Relaxed structures: CdS

Films of CdS with (001) faces were cut to different thicknesses. Each has the bulk's composition, and bare surfaces. The in-plane lattice was held at the bulk's, and all atoms relaxed.

CdS (Fm-3m), relaxed in LDA (GPAW):
{"group": "Fm-3m", "cell": {"a": 5.333}, "sites": [["Cd", "4a", 0, 0, 0], ["S", "4b", 0, 0, 0.5]]}

The (001) surface of CdS (Fm-3m), 8.1 Å film, relaxed in LDA (GPAW):
6
Lattice="3.7715 0 0 0 3.7715 0 0 0 18.4135" pbc="T T F"
S 0 0 6.506
Cd 1.886 1.886 6.626
Cd 0 0 9.207
S 1.886 1.886 9.207
Cd 1.886 1.886 11.787
S 0 0 11.907

The (001) surface of CdS (Fm-3m), 10.8 Å film, relaxed in LDA (GPAW):
8
Lattice="3.7715 0 0 0 3.7715 0 0 0 21.1203" pbc="T T F"
S 0 0 6.495
Cd 1.886 1.886 6.685
Cd 0 0 9.144
S 1.886 1.886 9.271
S 0 0 11.85
Cd 1.886 1.886 11.976
Cd 0 0 14.435
S 1.886 1.886 14.625

The (001) surface of CdS (Fm-3m), 13.5 Å film, relaxed in LDA (GPAW):
10
Lattice="3.7715 0 0 0 3.7715 0 0 0 23.8271" pbc="T T F"
S 0 0 6.526
Cd 1.886 1.886 6.685
Cd 0 0 9.195
S 1.886 1.886 9.269
S 0 0 11.914
Cd 1.886 1.886 11.914
Cd 0 0 14.632
S 1.886 1.886 14.558
Cd 1.886 1.886 17.142
S 0 0 17.301

The (001) surface of CdS (Fm-3m), 16.2 Å film, relaxed in LDA (GPAW):
12
Lattice="3.7715 0 0 0 3.7715 0 0 0 26.5338" pbc="T T F"
S 0 0 6.54
Cd 1.886 1.886 6.711
Cd 0 0 9.202
S 1.886 1.886 9.296
S 0 0 11.913
Cd 1.886 1.886 11.964
Cd 0 0 14.57
S 1.886 1.886 14.621
S 0 0 17.237
Cd 1.886 1.886 17.332
Cd 0 0 19.823
S 1.886 1.886 19.994
